Computed properties of Ca2Sn4SeS5 (Cmmm)

This crystal was built from CaSn2S3 (I4/mmm) by replacing 16.7% of the S by Se in an ordered pattern.

We optimised the atoms and lattice with plane-wave PBEsol in our DFT code, keeping the symmetry. For comparison we relaxed it with the machine-learned potential PET-OMat-S, r2SCAN (our DFT code) and mBEEF (VASP).

Computing times, on virtual CPUs of a shared AMD EPYC server
Method | k-points | One run
PBEsol (our DFT code) | 5×5×5 | 52 s on 1 CPU
r2SCAN (our DFT code) | 5×5×5 | 41 s on 1 CPU
mBEEF (VASP) | 5×5×5 | not given
HISS (our DFT code) | 3×3×3 | 64 s on 2 CPUs
HSE06 (our DFT code) | 3×3×3 | 64 s on 2 CPUs
PET-OMat-S | n/a | under 1 s on 1 CPU
One run is the wall time to compute the 12-atom cell from scratch, at fixed geometry with those k-points, plus any analysis of its bands, orbitals and charges, which differs between methods. Semilocal runs correct the energies, forces and stresses of HISS (our DFT code) and HSE06 (our DFT code) for a coarse k-mesh, and a single run's time leaves them out.

A machine-learned potential finds that this structure, once disturbed, distorts and gains at least 9 meV per atom. The formation energy's elemental references include the S8 molecule. mBEEF is a meta-GGA that was fitted to molecules, solids and adsorption together. mBEEF typically makes a semiconductor's gap 0.5 eV too narrow.

The crystal is orthorhombic (Cmmm). Its primitive cell in POSCAR format:
Ca2Sn4SeS5
1.0
-4.0657 0 -4.0657
-4.0658 0 4.0658
2.0329 8.6643 -2.0329
Se S Ca Sn
1 5 2 4
Direct
0 0.5 0
0.5 0 0
0 0.1634 0.3267
0.5 0.6642 0.3284
0.5 0.3358 0.6716
0 0.8366 0.6733
0 0 0
0.5 0.5 0
0 0.3312 0.6623
0.5 0.8358 0.6717
0.5 0.1642 0.3283
0 0.6688 0.3377

Ca has 4 S at 2.83 to 2.87 and 2 Se at 2.87 Å.

At 0 K, PBEsol finds it unstable, with imaginary vibration at the zone centre (down to 39i cm⁻¹).

Method | Band gap (eV) | Formation energy (eV/atom) | Volume per atom (Å³) | Harmonic-mean hole mass (m_e)
PBEsol | n/a | −1.022 | 23.87 | n/a
PET-OMat-S | n/a | −0.971 | 25.13 | n/a
r2SCAN | 0.43 | −1.072 | 24.70 | 0.11
mBEEF | 0.56 | −0.982 | 25.05 | n/a